Relaxed structures: AuAg3

Films of AuAg3 with (11-20) faces were cut to different thicknesses. Each has the bulk's composition, and bare surfaces. Indices refer to the conventional cell of the ordered crystal (R-3m). On the cubic axes of the simpler crystal in which Ag and Au aren't told apart, (11-20) is of the type {110}. The in-plane lattice was held at the bulk's, and all atoms relaxed.

The (11-20) surface of AuAg3 (R-3m), 4.3 Å film, relaxed in PBEsol (VASP):
12
Lattice="9.4797 0 0 -0.8721 4.9032 0 0 0 15.8764" pbc="T T F"
Au 4.74 0 6.544
Ag 2.171 1.187 6.547
Ag 6.436 3.717 6.547
Ag -0.436 2.452 6.559
Ag 0 0 7.938
Ag 6.885 1.259 7.938
Au 4.304 2.452 7.938
Ag 1.723 3.644 7.938
Au 4.74 0 9.332
Ag 2.171 1.187 9.329
Ag -0.436 2.452 9.317
Ag 6.436 3.717 9.329

The (11-20) surface of AuAg3 (R-3m), 5.8 Å film, relaxed in PBEsol (VASP):
16
Lattice="9.4797 0 0 -0.8721 4.9032 0 0 0 17.3146" pbc="T T F"
Ag 2.156 1.185 6.577
Ag -0.436 2.452 6.608
Ag 6.451 3.718 6.577
Au 4.74 0 6.654
Au 4.304 2.452 7.798
Ag 0 0 7.875
Ag 6.893 1.262 7.889
Ag 1.715 3.641 7.889
Ag 2.151 1.19 9.426
Ag -0.436 2.452 9.44
Ag 6.456 3.714 9.426
Au 4.74 0 9.517
Ag 0 0 10.706
Ag 6.887 1.267 10.737
Au 4.304 2.452 10.66
Ag 1.72 3.636 10.737

The (11-20) surface of AuAg3 (R-3m), 7.2 Å film, relaxed in PBEsol (VASP):
20
Lattice="9.4797 0 0 -0.8721 4.9032 0 0 0 18.7528" pbc="T T F"
Au 4.74 0 6.621
Ag 2.161 1.199 6.571
Ag -0.436 2.452 6.59
Ag 6.447 3.704 6.571
Ag 0 0 7.889
Ag 6.901 1.254 7.896
Au 4.304 2.452 7.876
Ag 1.706 3.65 7.896
Au 4.74 0 9.376
Ag 2.142 1.202 9.376
Ag -0.436 2.452 9.376
Ag 6.466 3.702 9.376
Ag 0 0 10.864
Ag 6.901 1.254 10.857
Au 4.304 2.452 10.877
Ag 1.706 3.65 10.857
Au 4.74 0 12.132
Ag 2.161 1.199 12.182
Ag -0.436 2.452 12.163
Ag 6.447 3.704 12.182

The (11-20) surface of AuAg3 (R-3m), 8.6 Å film, relaxed in PBEsol (VASP):
24
Lattice="9.4797 0 0 -0.8721 4.9032 0 0 0 20.191" pbc="T T F"
Au 4.74 0 6.646
Ag 2.161 1.199 6.568
Ag -0.436 2.452 6.596
Ag 6.447 3.704 6.568
Ag 0 0 7.892
Ag 6.9 1.25 7.9
Au 4.304 2.452 7.856
Ag 1.707 3.653 7.9
Au 4.74 0 9.449
Ag 2.137 1.206 9.389
Ag -0.436 2.452 9.399
Ag 6.471 3.697 9.389
Au 4.304 2.452 10.742
Ag 0 0 10.792
Ag 6.907 1.246 10.802
Ag 1.7 3.658 10.802
Au 4.74 0 12.335
Ag 2.143 1.202 12.291
Ag -0.436 2.452 12.299
Ag 6.464 3.702 12.291
Au 4.304 2.452 13.545
Ag 0 0 13.595
Ag 6.883 1.253 13.623
Ag 1.725 3.65 13.623
